Cubic Cs2SnGeI6 from first principles

This crystal was modelled from CsGeI3 (R3m) by making a 1 + 1 superlattice of Ge and Sn (0001) planes.

PBEsol: plane-wave DFT (GPAW), gave the structure
HSE06@PBE: hybrid DFT (GPAW), at the PBEsol geometry
PET-OMat-S: machine-learned potential, relaxed for itself

Computing times, on virtual CPUs of a shared Intel Xeon server
Method | k-points | One run
PBEsol (GPAW) | 4×4×4 | 3.8 min on 2 CPUs
LAK (VASP) | 4×4×4 | not given
HSE06@PBE (GPAW) | 2×2×2 | 71 s on 4 CPUs
PET-OMat-S | n/a | 1.1 s on 1 CPU
One run is the wall time to compute the 10-atom cell from scratch, at fixed geometry with those k-points, plus any analysis of its bands, orbitals and charges, which differs between methods.

A machine-learned potential finds that this structure, once disturbed, distorts and gains at least 12 meV per atom. Spin-orbit coupling is left out of the properties listed below, though the crystal holds I. The formation energy's elemental references include the I2 molecule. A review of the runs doubts the band gap from HSE06@PBE (GPAW), as the k-mesh, or the interpolation on it, may be too coarse.

Property | Method and value
Band gap (eV) | PBEsol gives 0.18, HSE06@PBE gives 0.58
Formation energy (eV/atom) | PBEsol gives −1.094, PET-OMat-S gives −1.013
Volume per atom (Å³) | PBEsol gives 42.94, PET-OMat-S gives 46.54
Bulk modulus (GPa) | PET-OMat-S gives 17

The PBEsol gap is so narrow that the bands may be crossed or inverted.

At 0 K, PET-OMat-S finds it unstable, with imaginary vibration at the zone centre (down to 76i cm⁻¹).

The crystal is cubic (Fm-3m). Its primitive cell in JSON:
{"lattice_angstrom": [[4.2341, -7.3337, 0.0], [-8.4682, 0.0, 0.0], [0.0, 4.8891, -6.9143]], "species": ["Sn", "Ge", "I", "I", "I", "I", "I", "I", "Cs", "Cs"], "fractional": [[0.4876, 0.2438, 0.7314], [0.4876, 0.7438, 0.2314], [0.9993, 0.4996, 0.9872], [0.9759, 0.988, 0.4756], [0.4876, 0.988, 0.9872], [0.4876, 0.4996, 0.4756], [0.4876, 0.4996, 0.9872], [0.4876, 0.988, 0.4756], [0.9876, 0.9938, 0.9814], [0.9876, 0.4938, 0.4814]]}